Computed properties of TaWN (P3m1)

This crystal was derived from Mo2N (R-3m) by replacing Mo by Ta, then making a 3 + 3 superlattice of Ta and W (0001) planes.

Quantum ESPRESSO relaxed the cell in LDA, with GBRV 1.5 ultrasoft LDA pseudopotentials, cutoffs of 50 Ry for the orbitals and 400 Ry for the density, and Gaussian smearing of 0.1 eV. A copy was also relaxed with the machine-learned potential PET-OMat-S.

Computing times, on virtual CPUs of a shared server
Method | k-points | One run
LDA (Quantum ESPRESSO) | 13×13×2 | 2.9 min on 4 CPUs
PET-OMat-S | n/a | under 1 s on 1 CPU
One run is the wall time to compute the 9-atom cell from scratch, at fixed geometry with those k-points, plus any analysis of its bands, orbitals and charges, which differs between methods.

The density of states is a broadened average over interpolated bands, and can be 20% or more from the value at the Fermi level itself.

The crystal is trigonal (P3m1). Its primitive cell in JSON:
{"lattice_angstrom": [[2.9, 0.0, 0.0], [-1.45, 2.5115, 0.0], [0.0, 0.0, 15.162]], "species": ["N", "N", "N", "W", "W", "W", "Ta", "Ta", "Ta"], "fractional": [[0.0, 0.0, 0.003], [0.3333, 0.6667, 0.659], [0.6667, 0.3333, 0.3363], [0.0, 0.0, 0.2478], [0.6667, 0.3333, 0.5729], [0.3333, 0.6667, 0.4249], [0.3333, 0.6667, 0.9133], [0.6667, 0.3333, 0.0914], [0.0, 0.0, 0.7515]]}

Property | Method and value
Formation energy (eV/atom) | LDA gives −0.686, PET-OMat-S gives −0.439
Volume per atom (Å³) | LDA gives 12.27, PET-OMat-S gives 12.83
Bulk modulus (GPa) | PET-OMat-S gives 282
Density of states within 0.4 eV of E_F (states/eV per atom) | LDA gives 0.50

It has no band gap in LDA, and the states at the Fermi level are mainly W d and Ta d.

At 0 K, PET-OMat-S finds no imaginary vibration in a supercell of 36 atoms.